Monoclinic La2CuSi2 from first principles

This crystal was derived from La2ZnSi2 (C2/m) by replacing Zn by Cd, then replacing Cd by Cu.

How was it computed?
VASP relaxed the cell in PBEsol, with PBE PAW potentials (Si, Cu, La), a 500 eV cutoff, Gaussian smearing of 0.1 eV. A copy was also relaxed with the machine-learned potential PET-OMAD-S.

Computing times, on virtual CPUs of a shared Intel Xeon server
Method | k-points | One run
PBEsol (VASP) | 7×7×3 | 4.6 min on 4 CPUs
PET-OMAD-S | n/a | under 1 s on 1 CPU
One run is the wall time to compute the 10-atom cell from scratch, at fixed geometry with those k-points, plus any analysis of its bands, orbitals and charges, which differs between methods.

The density of states is a broadened average over interpolated bands, and can be 20% or more from the value at the Fermi level itself.

What does the calculation predict?
Property | Method and value
Formation energy (eV/atom) | PBEsol gives −0.678, PET-OMAD-S gives −0.702
Volume per atom (Å³) | PBEsol gives 21.90, PET-OMAD-S gives 21.64
Bulk modulus (GPa) | PET-OMAD-S gives 74
Density of states at E_F (states/eV per atom) | PBEsol gives 0.62

It has no band gap in PBEsol.

What is known of its stability?
At 0 K, PET-OMAD-S finds no imaginary vibration in a supercell of 40 atoms.

Where are the atoms?
The crystal is monoclinic (C2/m). Its primitive cell in extended XYZ format, in Å:
10
Lattice="5.5171 -2.1007 -0.0064 5.5171 2.1007 -0.0064 -5.1477 0 9.4519" pbc="T T T"
Si -4.324 0 8.592
Si 10.211 0 0.847
Si 2.444 0 3.612
Si 3.442 0 5.827
Cu 4.011 0 1.772
Cu 1.875 0 7.667
La -0.803 0 3.932
La 6.689 0 5.507
La -1.245 0 8.058
La 7.132 0 1.381